Relaxed structures: Mg2Pb

In Mg2Pb, every Pb atom was replaced by Sn or Bi. Each began in the structure of Mg2Pb, and the atoms and the lattice relaxed within its symmetry.

Mg2Pb (Fm-3m), relaxed in PBE (VASP):
{"group": "Fm-3m", "cell": {"a": 6.915}, "sites": [["Mg", "8c", 0.25, 0.25, 0.25], ["Pb", "4a", 0, 0, 0]]}

Mg2Pb (Fm-3m), relaxed in PW91 (GPAW):
{"group": "Fm-3m", "cell": {"a": 6.893}, "sites": [["Mg", "8c", 0.25, 0.25, 0.25], ["Pb", "4a", 0, 0, 0]]}

Mg2Sn (Fm-3m), relaxed in PBE (VASP):
{"group": "Fm-3m", "cell": {"a": 6.81}, "sites": [["Mg", "8c", 0.25, 0.25, 0.25], ["Sn", "4a", 0, 0, 0]]}

Mg2Sn (Fm-3m), relaxed in PW91 (GPAW):
{"group": "Fm-3m", "cell": {"a": 6.796}, "sites": [["Mg", "8c", 0.25, 0.25, 0.25], ["Sn", "4a", 0, 0, 0]]}

Mg2Bi (Fm-3m), unstable to distortion according to a learned potential, relaxed in PW91 (GPAW):
{"group": "Fm-3m", "cell": {"a": 7.127}, "sites": [["Bi", "4a", 0, 0, 0], ["Mg", "8c", 0.25, 0.25, 0.25]]}

Mg2Bi (Fm-3m), unstable to distortion according to a learned potential, relaxed in r2SCAN (VASP):
{"group": "Fm-3m", "cell": {"a": 7.071}, "sites": [["Bi", "4a", 0, 0, 0], ["Mg", "8c", 0.25, 0.25, 0.25]]}

Mg2Sn (Fm-3m), held on the lattice of Mg2Pb, relaxed in PBE (VASP):
{"group": "Fm-3m", "cell": {"a": 6.915}, "sites": [["Mg", "8c", 0.25, 0.25, 0.25], ["Sn", "4a", 0, 0, 0]]}

Mg2Sn (Fm-3m), held on the lattice of Mg2Pb, relaxed in PW91 (GPAW):
{"group": "Fm-3m", "cell": {"a": 6.893}, "sites": [["Mg", "8c", 0.25, 0.25, 0.25], ["Sn", "4a", 0, 0, 0]]}
